Computed properties of Ba2Sb2Se5 (P21/c)

This crystal was built from Ba2Bi2O5 (P21/c) by replacing Bi by Sb, then replacing O by Se.

Our DFT code relaxed the cell in r2SCAN, with our DFT code's soft PAW datasets, plane waves to 500 eV, Gaussian smearing of 0.02 eV. That geometry also served for G0W0@r2SCAN (VASP). A copy was also relaxed with PBEsol (our DFT code).

Computing times, on virtual CPUs of a shared AMD EPYC server
Method | k-points | One run
r2SCAN (our DFT code) | 3×2×3 | 65 s on 2 CPUs
PBEsol (our DFT code) | 3×2×3 | 66 s on 1 CPU
r2SCAN+D3(BJ) (our DFT code) | 3×2×3 | 37 s on 2 CPUs
TASK (VASP) | 3×2×3 | not given
HSE06 (our DFT code) | 1×1×2 | 32 s on 2 CPUs
DD-PBE0 (our DFT code) | 1×1×2 | 27 s on 2 CPUs
G0W0@r2SCAN (VASP) | 2×1×2 | not given
One run is the wall time to compute the 18-atom cell from scratch, at fixed geometry with those k-points, plus any analysis of its bands, orbitals and charges, which differs between methods. One run of DD-PBE0 (our DFT code) leaves out the run for its permittivity.

The G0W0@r2SCAN gap is rough, as its basis and k-mesh aren't fully converged. Spin-orbit coupling is left out of the properties listed below, though the crystal holds Sb.

Band gap (eV): r2SCAN gives 1.44, G0W0@r2SCAN gives 1.91, PBEsol gives 0.93
Formation energy (eV/atom): r2SCAN gives −1.219, PBEsol gives −1.036
Volume per atom (Å³): r2SCAN gives 32.90, PBEsol gives 30.98
Bulk modulus (GPa): PBEsol gives 22
Harmonic-mean electron mass (m_e): r2SCAN gives 0.511, PBEsol gives 0.456
Harmonic-mean hole mass (m_e): r2SCAN gives 0.63, PBEsol gives 0.50

In r2SCAN the gap is indirect; the valence edge is mainly Se p; the conduction edge is mainly Sb p and Se p. LDA in the program VASP has no result, as its relaxation didn't settle in 14 steps.

At 0 K, r2SCAN finds it unstable, with imaginary vibration at the zone centre (down to 60i cm⁻¹).

Monoclinic, P21/c (No. 14), with a = 9.005 Å, b = 9.447 Å, c = 7.080 Å, β = 100.5°
Se 2a (0, 0, 0), 4e (0.681, 0.257, 0.048), 4e (0.317, 0.407, 0.198)
Ba 4e (0.342, 0.060, 0.205)
Sb 4e (0.136, 0.618, 0.197)

Sb has 4 Se at 2.57 to 2.89 Å.